Relaxed structures: CrFe2Pd8

Films of CrFe2Pd8 were cut with (001) or (100) faces. Each has the bulk's composition, and bare surfaces. Indices refer to the conventional cell of the ordered crystal (C2/m). The in-plane lattice was held at the bulk's, and all atoms relaxed.

CrFe2Pd8 (C2/m), spin-polarized, not the ground state, relaxed in PBEsol:
{"group": "C2/m", "cell": {"a": 13.684, "b": 3.875, "c": 6.051, "beta": 105.94}, "sites": [["Cr", "2a", 0, 0, 0], ["Fe", "4i", 0.2247, 0.5, 0.6452], ["Pd", "4i", 0.0444, 0.5, 0.7314], ["Pd", "4i", 0.0978, 0, 0.4569], ["Pd", "4i", 0.1426, 0.5, 0.1954], ["Pd", "4i", 0.1805, 0, 0.9167]]}

The (001) surface of CrFe2Pd8 (C2/m), 11.6 Å film, spin-polarized, not the ground state, relaxed in r2SCAN:
22
Lattice="7.1713 -0.0139 0 -1.0718 3.7854 0 0 0 24.1342" pbc="T T F"
Pd 2.086 0.591 6.558
Fe 4.602 1.303 7.259
Pd -0.023 2.038 7.494
Pd 2.611 2.784 7.945
Pd 5.136 3.499 8.56
Cr 1.563 0.443 9.08
Pd 4.106 1.163 9.662
Pd 6.618 1.874 10.28
Pd 2.082 2.634 10.733
Fe 4.595 3.345 11.191
Pd 1.032 0.292 11.792
Pd 3.802 1.076 12.342
Fe 6.338 1.795 12.943
Pd 1.679 2.52 13.402
Pd 4.315 3.266 13.855
Pd 0.727 0.206 14.472
Cr 3.27 0.926 15.055
Pd 5.796 1.641 15.574
Pd 1.15 2.37 16.189
Pd 3.784 3.116 16.641
Fe 0.231 0.065 16.875
Pd 2.747 0.778 17.577

The (001) surface of CrFe2Pd8 (C2/m), 11.6 Å film, spin-polarized, not the ground state, relaxed in PBEsol:
22
Lattice="7.1111 -0.0003 0 -1.0558 3.7287 0 0 0 24.1342" pbc="T T F"
Pd 2.152 0.609 6.632
Fe 4.64 1.314 7.291
Pd 0.079 2.036 7.574
Pd 2.665 2.768 8.009
Pd 5.17 3.478 8.597
Cr 1.604 0.454 9.129
Pd 4.128 1.169 9.698
Pd -0.493 1.874 10.287
Pd 2.086 2.605 10.729
Fe 4.603 3.317 11.229
Pd 1.051 0.298 11.79
Pd 3.744 1.06 12.344
Fe 6.247 1.769 12.905
Pd 1.653 2.482 13.405
Pd 4.232 3.212 13.847
Pd 0.667 0.189 14.436
Cr 3.191 0.904 15.005
Pd 5.681 1.608 15.537
Pd 1.075 2.318 16.125
Pd 3.661 3.05 16.56
Fe 0.155 0.044 16.843
Pd 2.643 0.748 17.503

The (100) surface of CrFe2Pd8 (C2/m), 13.2 Å film, spin-polarized, not the ground state, relaxed in r2SCAN:
22
Lattice="3.9342 0 0 0 6.1555 0 0 0 25.4946" pbc="T T F"
Fe 0 5.039 6.789
Pd 1.967 0.612 6.959
Pd 0 2.503 7.479
Pd 1.967 4.333 8.18
Pd 0 0.09 8.916
Cr 1.967 1.888 9.363
Pd 0 3.692 10.02
Pd 1.967 5.592 10.797
Pd 0 1.214 11.394
Pd 1.967 3.067 11.811
Fe 0 4.901 12.375
Fe 1.967 0.834 13.12
Pd 0 2.667 13.684
Pd 1.967 4.52 14.101
Pd 0 0.142 14.697
Pd 1.967 2.042 15.475
Cr 0 3.846 16.131
Pd 1.967 5.645 16.579
Pd 0 1.402 17.314
Pd 1.967 3.231 18.016
Pd 0 5.122 18.535
Fe 1.967 0.695 18.705

The (100) surface of CrFe2Pd8 (C2/m), 13.2 Å film, spin-polarized, not the ground state, relaxed in PBEsol:
22
Lattice="3.8753 0 0 0 6.0506 0 0 0 25.4946" pbc="T T F"
Fe 0 4.946 6.789
Pd 1.938 0.627 7.033
Pd 0 2.468 7.551
Pd 1.938 4.264 8.208
Pd 0 0.114 8.925
Cr 1.938 1.88 9.384
Pd 0 3.65 10.038
Pd 1.938 5.536 10.773
Pd 0 1.236 11.358
Pd 1.938 3.048 11.82
Fe 0 4.859 12.396
Fe 1.938 0.778 13.099
Pd 0 2.589 13.674
Pd 1.938 4.401 14.136
Pd 0 0.101 14.722
Pd 1.938 1.987 15.457
Cr 0 3.757 16.111
Pd 1.938 5.523 16.57
Pd 0 1.372 17.286
Pd 1.938 3.169 17.943
Pd 0 5.01 18.462
Fe 1.938 0.691 18.706
